Crystal record: Ir2Au2Ga3Si3 (Pm)

This crystal was derived from Ir2Au2Ga3Al3 (Pm; itself made from Pt2Al3 by substitution) by replacing Al by Si.

LDA: plane-wave DFT (GPAW), gave the structure

Computing times, on virtual CPUs of a shared server
Method | k-points | One run
LDA (GPAW) | 6×8×4 | 2.6 min on 6 CPUs
r2SCAN (VASP) | 6×8×4 | not given
One run is the wall time to compute the 10-atom cell from scratch, at fixed geometry with those k-points, plus any analysis of its bands, orbitals and charges, which differs between methods.

The density of states is a broadened average over interpolated bands, and can be 20% or more from the value at the Fermi level itself.

Method | Formation energy (eV/atom) | Volume per atom (Å³) | Density of states at E_F (states/eV per atom)
LDA | −0.256 | 15.87 | 0.24

It has no band gap in LDA. The machine-learned potential PET-MAD-S 1.6 has no result, as it relaxes the crystal to another structure.

The crystal is monoclinic (Pm). Its primitive cell in JSON:
{"lattice_angstrom": [[-0.5, 0.0, -5.5142], [0.0, -3.9299, 0.0], [-7.3649, 0.0, -0.4773]], "species": ["Si", "Si", "Si", "Ga", "Ga", "Ga", "Ir", "Ir", "Au", "Au"], "fractional": [[0.0154, 0.0, 0.4988], [0.5947, 0.5, 0.6456], [0.2916, 0.0, 0.8192], [0.9796, 0.5, 0.0039], [0.7048, 0.0, 0.182], [0.4052, 0.5, 0.3409], [0.87, 0.5, 0.3599], [0.1553, 0.5, 0.6634], [0.2412, 0.0, 0.165], [0.7423, 0.0, 0.8213]]}